MgSc2Ni (P4/mmm)

The starting structure is a calculated one from the Alexandria database (agm003622224).

Our DFT code relaxed the cell in PBEsol, with our DFT code's soft PAW datasets, plane waves to 420 eV, Gaussian smearing of 0.1 eV. A copy was also relaxed with the hybrid HSE06 (our DFT code).

Computing times, on virtual CPUs of a shared AMD EPYC server
Method | k-points | One run
PBEsol (our DFT code) | 11×11×5 | 23 s on 1 CPU
r2SCAN (our DFT code) | 11×11×5 | 29 s on 1 CPU
SCAN+rVV10 (VASP) | 11×11×5 | not given
HSE06 (our DFT code) | 9×9×4 | 45 s on 2 CPUs
HSE03+SOC (our DFT code) | 9×9×4 | 94 s on 8 CPUs
One run is the wall time to compute the 4-atom cell from scratch, at fixed geometry with those k-points, plus any analysis of its bands, orbitals and charges, which differs between methods.

The properties listed below are for a state with no moment on Ni. The plasma energy is the unscreened one, from the bands' slopes on the Fermi surface, which was sampled on a fine grid of its own, and not on the k-mesh. It is not the plasmon's energy, which is shifted by transitions between bands. Among metals that have been measured, Drude fits to optical data mostly come within 10% of such values for simple and noble metals. They are up to about 40% lower for transition metals and their compounds, and lower still for strongly correlated ones. The mean over directions is a root mean square. The product ρλ of resistivity and mean free path follows from the Fermi surface alone, which was sampled on a fine grid of its own, and not on the k-mesh. It assumes one mean free path λ for all electrons, and gives neither ρ nor λ by itself. The smaller it is, the less resistivity a thin film's or wire's surfaces add. As a guide to real films it is rough: among metals that have been measured, fits to resistivity against thickness match it for some, and are larger for most, at times tenfold. The mean over directions is a harmonic one. HSE06 tends to make a metal's bands too wide and its moments too large, so a GGA is often nearer to measurement.

Property | Method and value
Formation energy (eV/atom) | PBEsol gives −0.278, HSE06 gives −0.299
Volume per atom (Å³) | PBEsol gives 19.03, HSE06 gives 19.79
Drude plasma energy (mean over directions), in eV | PBEsol gives 4.15
Resistivity times mean free path, ρλ (mean over directions), in 10⁻¹⁶ Ω m² | PBEsol gives 12.2

It has no band gap in PBEsol. It has none in HSE06 or HSE03+SOC either.

At 0 K, PBEsol in the program VASP finds no imaginary vibration at the zone centre.

The crystal is tetragonal (P4/mmm). Its primitive cell in JSON:
{"lattice_angstrom": [[3.1948, 0.0, 0.0], [0.0, 3.1948, 0.0], [0.0, 0.0, 7.4575]], "species": ["Mg", "Sc", "Sc", "Ni"], "fractional": [[0.5, 0.5, 0.0], [0.0, 0.0, 0.3018], [0.0, 0.0, 0.6982], [0.5, 0.5, 0.5]]}